Relaxed structures: RbCrI3

One point defect at a time was put into RbCrI3: Cr vacancy (site 2 of 2); Rb vacancy. The perfect cell has 30 atoms. Its lattice was held, and the atoms relaxed.

RbCrI3 (P-1), spin-polarized, relaxed in PBEsol:
{"group": "P-1", "cell": {"a": 6.72, "b": 7.869, "c": 7.869, "alpha": 60.06, "beta": 85.89, "gamma": 85.89}, "sites": [["Cr", "1b", 0, 0, 0.5], ["Cr", "1f", 0.5, 0, 0.5], ["I", "2i", 0.2334, 0.3322, 0.3355], ["I", "2i", 0.2339, 0.8362, 0.8314], ["I", "2i", 0.2824, 0.8344, 0.3338], ["Rb", "2i", 0.248, 0.3369, 0.8362]]}

A neutral Cr vacancy (site 2 of 2) in RbCrI3 (P-1), 30-atom cell, spin-polarized, relaxed in PBEsol:
{"group": "P-1", "cell": {"a": 9.975, "b": 10.354, "c": 10.708, "alpha": 80.69, "beta": 82.33, "gamma": 84.25}, "sites": [["Cr", "1c", 0, 0.5, 0], ["Cr", "2i", 0.1613, 0.6621, 0.1641], ["Cr", "2i", 0.3289, 0.8315, 0.3328], ["I", "2i", 0.0727, 0.734, 0.401], ["I", "2i", 0.0757, 0.4125, 0.2428], ["I", "2i", 0.0887, 0.2589, 0.9224], ["I", "2i", 0.2312, 0.066, 0.4001], ["I", "2i", 0.2439, 0.9121, 0.0912], ["I", "2i", 0.2585, 0.5922, 0.927], ["I", "2i", 0.3973, 0.7333, 0.5675], ["I", "2i", 0.4106, 0.5896, 0.2504], ["I", "2i", 0.4223, 0.0872, 0.7572], ["Rb", "2i", 0.0997, 0.9191, 0.7301], ["Rb", "2i", 0.2694, 0.4053, 0.5803], ["Rb", "2i", 0.4167, 0.2295, 0.0838]]}

A neutral Rb vacancy in RbCrI3 (P-1), 30-atom cell, spin-polarized, relaxed in PBEsol:
29
Lattice="6.114 -3.9382 6.8278 -0.6972 7.8764 6.6838 -7.5085 -3.9382 6.5398" pbc="T T T"
Rb -2.729 -0.068 4.991
I 0.605 -2.064 5.16
I 0.57 1.979 5.15
Cr -0.713 3.889 6.688
I -2.021 1.93 8.222
I -2.019 5.799 8.204
I -1.927 -2.032 8.261
I 4.778 -1.906 8.394
I -5.506 0.033 8.424
Rb 1.361 -0.021 8.381
I 1.406 -3.97 8.634
I 1.32 3.859 8.62
Cr -1.009 -3.969 10.028
Cr -1.055 3.889 10.02
Cr 5.74 -0.004 10.16
I -3.398 -3.953 11.448
I -3.426 3.891 11.439
Rb -3.486 -0.032 11.638
I 3.341 -0.03 11.586
I -6.947 1.883 11.655
I -0.101 -5.866 11.825
I -0.083 -1.999 11.823
I -0.087 1.95 11.83
Rb 3.39 3.946 11.814
Cr -1.416 -3.936 13.364
Cr -1.366 3.901 13.383
I -2.728 -1.979 14.888
I -2.623 1.967 14.904
Rb 0.669 -0.023 15.08
